Relaxed structures: CsAcSSe

In CsAcSSe, every S atom was replaced by O or Te. Each began in the structure of CsAcSSe, and the atoms and the lattice relaxed within its symmetry.

CsAcSSe (R3m), relaxed in AM05 (VASP):
{"group": "R3m", "cell": {"a": 4.493, "c": 24.97}, "sites": [["Ac", "3a", 0, 0, 0.8349], ["Cs", "3a", 0, 0, 0], ["S", "3a", 0, 0, 0.2279], ["Se", "3a", 0, 0, 0.4325]]}

CsAcSSe (R3m), relaxed in LAK (VASP):
{"group": "R3m", "cell": {"a": 4.559, "c": 25.339}, "sites": [["Ac", "3a", 0, 0, 0.165], ["Cs", "3a", 0, 0, 0.0008], ["S", "3a", 0, 0, 0.771], ["Se", "3a", 0, 0, 0.5679]]}

CsAcOSe (R3m), unstable to distortion according to a learned potential, relaxed in PBEsol (our DFT code):
{"group": "R3m", "cell": {"a": 4.12, "c": 24.052}, "sites": [["Ac", "3a", 0, 0, 0.153], ["Cs", "3a", 0, 0, 0.9985], ["O", "3a", 0, 0, 0.7843], ["Se", "3a", 0, 0, 0.569]]}

CsAcOSe (R3m), unstable to distortion according to a learned potential, relaxed in AM05 (VASP):
{"group": "R3m", "cell": {"a": 4.142, "c": 24.436}, "sites": [["Ac", "3a", 0, 0, 0.8463], ["Cs", "3a", 0, 0, 0.0035], ["O", "3a", 0, 0, 0.2139], ["Se", "3a", 0, 0, 0.4316]]}

CsAcTeSe (R3m), relaxed in r2SCAN (our DFT code):
{"group": "R3m", "cell": {"a": 4.737, "c": 26.431}, "sites": [["Ac", "3a", 0, 0, 0.8264], ["Cs", "3a", 0, 0, 0.0033], ["Se", "3a", 0, 0, 0.433], ["Te", "3a", 0, 0, 0.2327]]}

CsAcTeSe (R3m), relaxed in PBEsol (our DFT code):
{"group": "R3m", "cell": {"a": 4.668, "c": 25.944}, "sites": [["Ac", "3a", 0, 0, 0.1738], ["Cs", "3a", 0, 0, 0.9968], ["Se", "3a", 0, 0, 0.5674], ["Te", "3a", 0, 0, 0.7667]]}

CsAcTeSe (R3m), relaxed in AM05 (VASP):
{"group": "R3m", "cell": {"a": 4.699, "c": 26.2}, "sites": [["Ac", "3a", 0, 0, 0.1737], ["Cs", "3a", 0, 0, 0.997], ["Se", "3a", 0, 0, 0.5664], ["Te", "3a", 0, 0, 0.7676]]}

CsAcTeSe (R3m), relaxed in LAK (VASP):
{"group": "R3m", "cell": {"a": 4.788, "c": 26.616}, "sites": [["Ac", "3a", 0, 0, 0.1738], ["Cs", "3a", 0, 0, 0.9963], ["Se", "3a", 0, 0, 0.5675], ["Te", "3a", 0, 0, 0.767]]}
